Relaxed structures: TiSi2

Biaxial strain was applied to TiSi2 in the (001) plane. Positive strain is tensile. The atoms and the rest of the lattice relaxed, so that the only stress is the imposed one.

TiSi2 (Fddd), relaxed in MS-PBEl (VASP):
{"group": "Fddd", "origin": 2, "cell": {"a": 4.796, "b": 8.257, "c": 8.537}, "sites": [["Si", "16f", 0.125, 0.2881, 0.125], ["Ti", "8b", 0.125, 0.125, 0.625]]}

TiSi2 (Fddd), -1.2% biaxial strain in the (001) plane, relaxed in r2SCAN (our DFT code):
{"group": "Fddd", "origin": 2, "cell": {"a": 4.719, "b": 8.127, "c": 8.553}, "sites": [["Si", "16f", 0.125, 0.2871, 0.125], ["Ti", "8b", 0.125, 0.125, 0.625]]}

TiSi2 (Fddd), -1.2% biaxial strain in the (001) plane, relaxed in PBEsol (our DFT code):
{"group": "Fddd", "origin": 2, "cell": {"a": 4.701, "b": 8.079, "c": 8.533}, "sites": [["Si", "16f", 0.125, 0.2883, 0.125], ["Ti", "8b", 0.125, 0.125, 0.625]]}

TiSi2 (Fddd), -1.2% biaxial strain in the (001) plane, relaxed in AM05 (VASP):
{"group": "Fddd", "origin": 2, "cell": {"a": 4.689, "b": 8.049, "c": 8.528}, "sites": [["Si", "16f", 0.125, 0.2882, 0.125], ["Ti", "8b", 0.125, 0.125, 0.625]]}

TiSi2 (Fddd), -1.2% biaxial strain in the (001) plane, relaxed in MS-PBEl (VASP):
{"group": "Fddd", "origin": 2, "cell": {"a": 4.738, "b": 8.159, "c": 8.565}, "sites": [["Si", "16f", 0.125, 0.2879, 0.125], ["Ti", "8b", 0.125, 0.125, 0.625]]}

TiSi2 (Fddd), -1.2% biaxial strain in the (001) plane, relaxed in HSE06 (our DFT code):
{"group": "Fddd", "origin": 2, "cell": {"a": 4.718, "b": 8.117, "c": 8.514}, "sites": [["Si", "16f", 0.125, 0.2885, 0.125], ["Ti", "8b", 0.125, 0.125, 0.625]]}

TiSi2 (Fddd), -2.4% biaxial strain in the (001) plane, relaxed in r2SCAN (our DFT code):
{"group": "Fddd", "origin": 2, "cell": {"a": 4.662, "b": 8.028, "c": 8.578}, "sites": [["Si", "16f", 0.125, 0.2872, 0.125], ["Ti", "8b", 0.125, 0.125, 0.625]]}

TiSi2 (Fddd), -2.4% biaxial strain in the (001) plane, relaxed in PBEsol (our DFT code):
{"group": "Fddd", "origin": 2, "cell": {"a": 4.644, "b": 7.981, "c": 8.56}, "sites": [["Si", "16f", 0.125, 0.2881, 0.125], ["Ti", "8b", 0.125, 0.125, 0.625]]}

TiSi2 (Fddd), -2.4% biaxial strain in the (001) plane, relaxed in AM05 (VASP):
{"group": "Fddd", "origin": 2, "cell": {"a": 4.632, "b": 7.952, "c": 8.553}, "sites": [["Si", "16f", 0.125, 0.2882, 0.125], ["Ti", "8b", 0.125, 0.125, 0.625]]}

TiSi2 (Fddd), -2.4% biaxial strain in the (001) plane, relaxed in MS-PBEl (VASP):
{"group": "Fddd", "origin": 2, "cell": {"a": 4.681, "b": 8.059, "c": 8.591}, "sites": [["Si", "16f", 0.125, 0.2879, 0.125], ["Ti", "8b", 0.125, 0.125, 0.625]]}

TiSi2 (Fddd), -2.4% biaxial strain in the (001) plane, relaxed in HSE06 (our DFT code):
{"group": "Fddd", "origin": 2, "cell": {"a": 4.66, "b": 8.018, "c": 8.543}, "sites": [["Si", "16f", 0.125, 0.2881, 0.125], ["Ti", "8b", 0.125, 0.125, 0.625]]}

TiSi2 (Fddd), -3.6% biaxial strain in the (001) plane, relaxed in r2SCAN (our DFT code):
{"group": "Fddd", "origin": 2, "cell": {"a": 4.605, "b": 7.93, "c": 8.604}, "sites": [["Si", "16f", 0.125, 0.2872, 0.125], ["Ti", "8b", 0.125, 0.125, 0.625]]}

TiSi2 (Fddd), -3.6% biaxial strain in the (001) plane, relaxed in PBEsol (our DFT code):
{"group": "Fddd", "origin": 2, "cell": {"a": 4.586, "b": 7.883, "c": 8.587}, "sites": [["Si", "16f", 0.125, 0.2881, 0.125], ["Ti", "8b", 0.125, 0.125, 0.625]]}

TiSi2 (Fddd), -3.6% biaxial strain in the (001) plane, relaxed in AM05 (VASP):
{"group": "Fddd", "origin": 2, "cell": {"a": 4.575, "b": 7.854, "c": 8.579}, "sites": [["Si", "16f", 0.125, 0.2881, 0.125], ["Ti", "8b", 0.125, 0.125, 0.625]]}

TiSi2 (Fddd), -3.6% biaxial strain in the (001) plane, relaxed in MS-PBEl (VASP):
{"group": "Fddd", "origin": 2, "cell": {"a": 4.623, "b": 7.96, "c": 8.617}, "sites": [["Si", "16f", 0.125, 0.2879, 0.125], ["Ti", "8b", 0.125, 0.125, 0.625]]}

TiSi2 (Fddd), -3.6% biaxial strain in the (001) plane, relaxed in HSE06 (our DFT code):
{"group": "Fddd", "origin": 2, "cell": {"a": 4.603, "b": 7.92, "c": 8.569}, "sites": [["Si", "16f", 0.125, 0.2879, 0.125], ["Ti", "8b", 0.125, 0.125, 0.625]]}

TiSi2 (Fddd), -3.6% biaxial strain in the (001) plane, relaxed in LDA (CP2K):
{"group": "Fddd", "origin": 2, "cell": {"a": 4.561, "b": 7.847, "c": 8.518}, "sites": [["Si", "16f", 0.125, 0.2884, 0.125], ["Ti", "8b", 0.125, 0.125, 0.625]]}

TiSi2 (Fddd), -3.6% biaxial strain in the (001) plane, other dimensions held, relaxed in r2SCAN (our DFT code):
{"group": "Fddd", "origin": 2, "cell": {"a": 4.605, "b": 7.93, "c": 8.528}, "sites": [["Si", "16f", 0.125, 0.2874, 0.125], ["Ti", "8b", 0.125, 0.125, 0.625]]}

TiSi2 (Fddd), -3.6% biaxial strain in the (001) plane, other dimensions held, relaxed in PBEsol (our DFT code):
{"group": "Fddd", "origin": 2, "cell": {"a": 4.586, "b": 7.883, "c": 8.505}, "sites": [["Si", "16f", 0.125, 0.2883, 0.125], ["Ti", "8b", 0.125, 0.125, 0.625]]}

TiSi2 (Fddd), -3.6% biaxial strain in the (001) plane, other dimensions held, relaxed in AM05 (VASP):
{"group": "Fddd", "origin": 2, "cell": {"a": 4.575, "b": 7.854, "c": 8.502}, "sites": [["Si", "16f", 0.125, 0.2883, 0.125], ["Ti", "8b", 0.125, 0.125, 0.625]]}

TiSi2 (Fddd), -3.6% biaxial strain in the (001) plane, other dimensions held, relaxed in MS-PBEl (VASP):
{"group": "Fddd", "origin": 2, "cell": {"a": 4.623, "b": 7.96, "c": 8.537}, "sites": [["Si", "16f", 0.125, 0.2882, 0.125], ["Ti", "8b", 0.125, 0.125, 0.625]]}

TiSi2 (Fddd), -3.6% biaxial strain in the (001) plane, other dimensions held, relaxed in HSE06 (our DFT code):
{"group": "Fddd", "origin": 2, "cell": {"a": 4.603, "b": 7.92, "c": 8.479}, "sites": [["Si", "16f", 0.125, 0.2883, 0.125], ["Ti", "8b", 0.125, 0.125, 0.625]]}
